Relaxed structures: Sc2Te3

Shear strain was applied to Sc2Te3 between [100] and [001]. The strain is the decrease of the right angle between them, in hundredths of a radian. Only the atoms relaxed in the strained cells.

Sc2Te3 (Fddd), relaxed in HSE06 (VASP):
{"group": "Fddd", "origin": 2, "cell": {"a": 8.304, "b": 11.712, "c": 24.778}, "sites": [["Sc", "16g", 0.125, 0.125, 0.3751], ["Sc", "16g", 0.125, 0.125, 0.5431], ["Te", "16e", 0.1241, 0.375, 0.375], ["Te", "32h", 0.1228, 0.3738, 0.7075]]}

Sc2Te3 (Fddd), relaxed in r2SCAN (VASP):
{"group": "Fddd", "origin": 2, "cell": {"a": 8.33, "b": 11.752, "c": 24.873}, "sites": [["Sc", "16g", 0.125, 0.125, 0.375], ["Sc", "16g", 0.125, 0.125, 0.5428], ["Te", "16e", 0.1246, 0.375, 0.375], ["Te", "32h", 0.1229, 0.3739, 0.7076]]}

Sc2Te3 (Fddd), relaxed in GAM (VASP):
{"group": "Fddd", "origin": 2, "cell": {"a": 8.48, "b": 11.987, "c": 25.319}, "sites": [["Sc", "16g", 0.125, 0.125, 0.3755], ["Sc", "16g", 0.125, 0.125, 0.5442], ["Te", "16e", 0.1225, 0.375, 0.875], ["Te", "32h", 0.1204, 0.3707, 0.7065]]}

Sc2Te3 (Fddd), +1.2% shear strain between [100] and [001], relaxed in HSE06 (VASP):
{"group": "C2/c", "cell": {"a": 8.303, "b": 11.711, "c": 13.019, "beta": 107.91}, "sites": [["Sc", "8f", 0.0826, 0.3748, 0.4138], ["Sc", "8f", 0.2492, 0.1246, 0.2502], ["Te", "8f", 0.0784, 0.3763, 0.9141], ["Te", "8f", 0.0838, 0.1261, 0.416], ["Te", "8f", 0.2499, 0.1254, 0.7518]]}

Sc2Te3 (Fddd), +1.2% shear strain between [100] and [001], relaxed in PBEsol (VASP):
{"group": "C2/c", "cell": {"a": 8.147, "b": 11.523, "c": 12.792, "beta": 107.88}, "sites": [["Sc", "8f", 0.0829, 0.3749, 0.414], ["Sc", "8f", 0.25, 0.1246, 0.2521], ["Te", "8f", 0.0805, 0.1232, 0.4191], ["Te", "8f", 0.0846, 0.3734, 0.9172], ["Te", "8f", 0.2434, 0.1254, 0.7519]]}

Sc2Te3 (Fddd), +1.2% shear strain between [100] and [001], relaxed in r2SCAN (VASP):
{"group": "C2/c", "cell": {"a": 8.33, "b": 11.752, "c": 13.068, "beta": 107.9}, "sites": [["Sc", "8f", 0.083, 0.375, 0.4144], ["Sc", "8f", 0.2492, 0.1248, 0.2501], ["Te", "8f", 0.0786, 0.3761, 0.9143], ["Te", "8f", 0.0837, 0.1261, 0.416], ["Te", "8f", 0.2495, 0.3747, 0.2482]]}

Sc2Te3 (Fddd), +1.2% shear strain between [100] and [001], relaxed in GAM (VASP):
{"group": "C2/c", "cell": {"a": 8.481, "b": 11.988, "c": 13.304, "beta": 107.9}, "sites": [["Sc", "8f", 0.0807, 0.3746, 0.4116], ["Sc", "8f", 0.2495, 0.1243, 0.2509], ["Te", "8f", 0.075, 0.3795, 0.9121], ["Te", "8f", 0.085, 0.129, 0.4138], ["Te", "8f", 0.2467, 0.3743, 0.2486]]}

Sc2Te3 (Fddd), +2.4% shear strain between [100] and [001], relaxed in HSE06 (VASP):
{"group": "C2/c", "cell": {"a": 8.304, "b": 11.711, "c": 12.972, "beta": 107.29}, "sites": [["Sc", "8f", 0.0831, 0.3747, 0.4137], ["Sc", "8f", 0.2483, 0.1243, 0.2503], ["Te", "8f", 0.0765, 0.3765, 0.9132], ["Te", "8f", 0.0827, 0.1261, 0.4169], ["Te", "8f", 0.2494, 0.3742, 0.2465]]}

Sc2Te3 (Fddd), +2.4% shear strain between [100] and [001], relaxed in PBEsol (VASP):
{"group": "C2/c", "cell": {"a": 8.148, "b": 11.523, "c": 12.746, "beta": 107.26}, "sites": [["Sc", "8f", 0.0839, 0.3748, 0.4139], ["Sc", "8f", 0.2489, 0.1242, 0.2521], ["Te", "8f", 0.0795, 0.1232, 0.4201], ["Te", "8f", 0.0826, 0.3735, 0.9162], ["Te", "8f", 0.2442, 0.1258, 0.7538]]}

Sc2Te3 (Fddd), +2.4% shear strain between [100] and [001], relaxed in r2SCAN (VASP):
{"group": "C2/c", "cell": {"a": 8.331, "b": 11.752, "c": 13.021, "beta": 107.28}, "sites": [["Sc", "8f", 0.0836, 0.3748, 0.4143], ["Sc", "8f", 0.2483, 0.1245, 0.25], ["Te", "8f", 0.0768, 0.3763, 0.9134], ["Te", "8f", 0.0827, 0.126, 0.4169], ["Te", "8f", 0.2488, 0.3745, 0.2466]]}

Sc2Te3 (Fddd), +2.4% shear strain between [100] and [001], relaxed in GAM (VASP):
{"group": "C2/c", "cell": {"a": 8.481, "b": 11.988, "c": 13.256, "beta": 107.28}, "sites": [["Sc", "8f", 0.0806, 0.3742, 0.4114], ["Sc", "8f", 0.2486, 0.1237, 0.251], ["Te", "8f", 0.0732, 0.3798, 0.9112], ["Te", "8f", 0.084, 0.1288, 0.4147], ["Te", "8f", 0.2462, 0.3738, 0.2471]]}

Sc2Te3 (Fddd), +3.6% shear strain between [100] and [001], relaxed in HSE06 (VASP):
{"group": "C2/c", "cell": {"a": 8.304, "b": 11.711, "c": 12.925, "beta": 106.66}, "sites": [["Sc", "8f", 0.0837, 0.3745, 0.4136], ["Sc", "8f", 0.2473, 0.1239, 0.2503], ["Te", "8f", 0.0747, 0.3767, 0.9123], ["Te", "8f", 0.0817, 0.126, 0.4178], ["Te", "8f", 0.2487, 0.3738, 0.2447]]}

Sc2Te3 (Fddd), +3.6% shear strain between [100] and [001], relaxed in PBEsol (VASP):
{"group": "C2/c", "cell": {"a": 8.148, "b": 11.523, "c": 12.7, "beta": 106.64}, "sites": [["Sc", "8f", 0.0849, 0.3747, 0.4138], ["Sc", "8f", 0.2479, 0.1238, 0.2521], ["Te", "8f", 0.0784, 0.1232, 0.4211], ["Te", "8f", 0.0805, 0.3737, 0.9152], ["Te", "8f", 0.245, 0.1262, 0.7558]]}

Sc2Te3 (Fddd), +3.6% shear strain between [100] and [001], relaxed in r2SCAN (VASP):
{"group": "C2/c", "cell": {"a": 8.331, "b": 11.752, "c": 12.975, "beta": 106.65}, "sites": [["Sc", "8f", 0.0841, 0.3747, 0.4142], ["Sc", "8f", 0.2473, 0.1241, 0.2501], ["Te", "8f", 0.075, 0.3765, 0.9125], ["Te", "8f", 0.0817, 0.126, 0.4178], ["Te", "8f", 0.2482, 0.3741, 0.2449]]}

Sc2Te3 (Fddd), +3.6% shear strain between [100] and [001], relaxed in GAM (VASP):
{"group": "C2/c", "cell": {"a": 8.482, "b": 11.988, "c": 13.209, "beta": 106.65}, "sites": [["Sc", "8f", 0.0805, 0.374, 0.4112], ["Sc", "8f", 0.2475, 0.1234, 0.251], ["Te", "8f", 0.0714, 0.38, 0.9103], ["Te", "8f", 0.0829, 0.1288, 0.4155], ["Te", "8f", 0.2457, 0.3734, 0.2457]]}
